K2EuZnSb2 (Pmc21)

The starting structure is that of K2BaCdSb2 (Pmc21), with Ba replaced by Eu, and Cd replaced by Zn.

Method
VASP relaxed the atoms and the lattice in PBE+U, with PBE PAW potentials (K_sv, Zn, Sb, Eu), a 520 eV cutoff, Gaussian smearing of 0.1 eV, U = 6 eV on Eu f and 6×3×3 k-points along the computed cell's own vectors. The spins are collinear and spin–orbit coupling is left out, so no moment has an orbital part. An atom's moment is the part within a sphere round it, so the atoms' moments needn't add up to the cell's. In a test, a search of spin orders like the one below ended with antiparallel spins for three in four known antiferromagnets, and with parallel ones for seven in eight ferromagnets.

Computing times, on virtual CPUs of a shared server
Method | k-points | Work | Runs | Total CPU time
PBE+U (VASP) | 6×3×3 | 1 cell of 12 atoms, relaxed | 7 | 11 h
A total includes any relaxation, mostly from another method's geometry, and further runs for band edges, spin states, other properties or references, whose cells and meshes can differ.

The PBE+U formation energy is against the pure elements, each relaxed by the same method, and has no fitted corrections. In a test on known compounds, such values lay typically 0.05 eV per atom from measured enthalpies, and over 0.18 in one case of ten. It doesn't show whether the crystal is stable against other compounds.

Structure
The crystal is orthorhombic, Pmc21 (No. 26), with a = 4.889 Å, b = 9.789 Å, c = 8.223 Å. These and the sites are of the conventional cell, and the computed one has 12 atoms.

Element | Site | Position | Spin moment in PBE+U (μB)
K | 2b | 1/2, 0.5915, 0.0139 | 0.00
K | 2a | 0, 0.6562, 0.3390 | 0.00
Zn | 2b | 1/2, 0.1650, 0.1552 | 0.00
Sb | 2a | 0, 0.2978, 0.2408 | −0.02
Sb | 2b | 1/2, 0.1064, 0.7893 | −0.03
Eu | 2a | 0, 0.0370, 0.5074 | 6.74

Results
Property | Method and value
Net spin moment of the 12-atom cell | PBE+U gives 13.97 μB
Formation energy | PBE+U gives −0.580 eV/atom
Volume | PBE+U gives 32.80 Å³ per atom

In PBE+U the state given has parallel spins, and no gap or one of under 0.1 eV. Its spins started with sizes of 7 μB on Eu. The crystal was first relaxed from a start with parallel spins, and two other patterns of signs were then tried at that geometry. The first state is the one given. The nearest other had antiparallel spins that cancel, and lay within 1 meV per atom of Eu of it, above or below. So small a difference leaves the true order open. The relaxation kept the symmetry of the atoms and their starting spins. Any distortions of under 0.02 Å were then averaged out.